Orthorhombic W2BC2 from first principles

W2BC2 was derived from W2B3 (Imm2) by replacing 66.7% of the B by C in an ordered pattern.

How was it computed?
We optimised the atoms and lattice with plane-wave r2SCAN in VASP, keeping the symmetry. We then ran RPA@r2SCAN (VASP) on the result. For comparison we relaxed it with PBEsol (GPAW).

Computing times, on virtual CPUs of a shared Intel Xeon server
Method | k-points | One run
r2SCAN (VASP) | 12×12×12 | not given
PBEsol (GPAW) | 12×12×12 | 2.4 min on 4 CPUs
revTPSS (VASP) | 12×12×12 | not given
RPA@r2SCAN (VASP) | n/a | not given
One run is the wall time to compute the 5-atom cell from scratch, at fixed geometry with those k-points, plus any analysis of its bands, orbitals and charges, which differs between methods. The RPA's time for a cell covers about twenty starts of its program, on the primitive cell and several k-meshes, which count as one run.

A machine-learned potential finds that this structure, once disturbed, distorts and gains at least 8 meV per atom. The formation energy's elemental references include diamond-cubic C. The RPA's numerical error is about 5 meV per atom in a crystal with a clear gap and 15 in one without, or at times three times that, so it doesn't resolve smaller differences. The density of states is a broadened average over interpolated bands, and can be 20% or more from the value at the Fermi level itself.

Where are the atoms?
The crystal is orthorhombic, Imm2 (No. 44), with a = 2.844 Å, b = 3.282 Å, c = 10.046 Å. Its sites are B 2a (0, 0, 0.5873); C 2a (0, 0, 0.4246), 2b (0, 1/2, 0.1761); W 2a (0, 0, 0.9916), 2b (1/2, 0, 0.2592).

What is known of its stability?
At 0 K, the machine-learned potential PET-MAD-S 1.6 finds it unstable, with imaginary vibration in a supercell of 40 atoms (down to 71i cm⁻¹). In r2SCAN it is unstable against its elements.

What does the calculation predict?
Property | Method and value
Formation energy (eV/atom) | r2SCAN gives 0.487, PBEsol gives 0.381, RPA@r2SCAN gives 0.468
Volume per atom (Å³) | r2SCAN gives 9.38, PBEsol gives 9.20
Density of states within 0.4 eV of E_F (states/eV per atom) | r2SCAN gives 0.41, PBEsol gives 0.41

It has no band gap in r2SCAN, and the states at the Fermi level are mainly W d.